Monoclinic LiNiHf2F11 from first principles

The starting structure is that of NaZr2VF11 (C2/m), with V replaced by Ni, Na replaced by Li, and Zr replaced by Hf.

VASP relaxed the atoms and the lattice in PBE+U, with PBE PAW potentials (Li_sv, F, Ni_pv, Hf_pv), a 520 eV cutoff, Gaussian smearing of 0.05 eV, U = 6.2 eV on Ni d and 5×5×3 k-points along the computed cell's own vectors. r2SCAN was run once at that geometry, with no U, from the same starting spins. The spins are collinear and spin–orbit coupling is left out, so no moment has an orbital part. An atom's moment is the part within a sphere round it, so the atoms' moments needn't add up to the cell's. In a test, such moments on V to Ni lay typically 0.2 to 0.4 μB from measured ordered moments.

Computing times, on virtual CPUs of a shared Intel Xeon server
Method | k-points | Work | Runs | Total CPU time
PBE+U (VASP) | 5×5×3 | 1 cell of 15 atoms, relaxed | 2 | 24 min
r2SCAN (VASP) | 5×5×3 | 1 cell of 15 atoms, fixed geometry | 1 | 36 min
A total includes any relaxation, mostly from another method's geometry, and further runs for band edges, spin states, other properties or references, whose cells and meshes can differ.

The PBE+U formation energy is against the pure elements, each relaxed by the same method but with no U on Ni. It includes the fitted corrections of Wang et al. (2021) that the Materials Project uses: −0.462 eV for each F and −2.541 eV for each Ni. In a test on known compounds, such values lay typically 0.05 eV per atom from measured enthalpies, and over 0.18 in one case of ten. It doesn't show whether the crystal is stable against other compounds.

The crystal is monoclinic, C2/m (No. 12), with a = 8.859 Å, b = 6.619 Å, c = 7.778 Å, β = 116.9°. These and the sites are of the conventional cell, and the computed one has 15 atoms.

Element | Site | Position | Spin moment in PBE+U (μB) | Spin moment in r2SCAN (μB)
Li | 2a | 0, 0, 0 | 0.00 | 0.00
F | 8j | 0.0018, 0.2033, 0.3042 | 0.02 | 0.03
F | 2d | 0, 1/2, 1/2 | 0.00 | 0.00
F | 4g | 0, 0.3241, 0 | 0.00 | 0.00
F | 4i | 0.2534, 0, 0.6420 | 0.02 | 0.03
F | 4i | 0.2434, 0, 0.1012 | 0.00 | 0.00
Ni | 2c | 0, 0, 1/2 | 1.86 | 1.79
Hf | 4i | 0.4930, 0, 0.2294 | 0.01 | 0.01

Property | Method and value
Net spin moment of the 15-atom cell | PBE+U gives 2.00 μB, r2SCAN gives 2.00 μB
Formation energy | PBE+U gives −3.707 eV/atom
Volume | PBE+U gives 13.55 Å³ per atom

In PBE+U the state given has parallel spins, and a gap at the computed k-points. Its spins started with sizes of 3 μB on Ni. The crystal was relaxed from a start with parallel spins. No other order was tried, so the true one is left open. The relaxation kept the symmetry of the atoms and their starting spins. Any distortions of under 0.02 Å were then averaged out.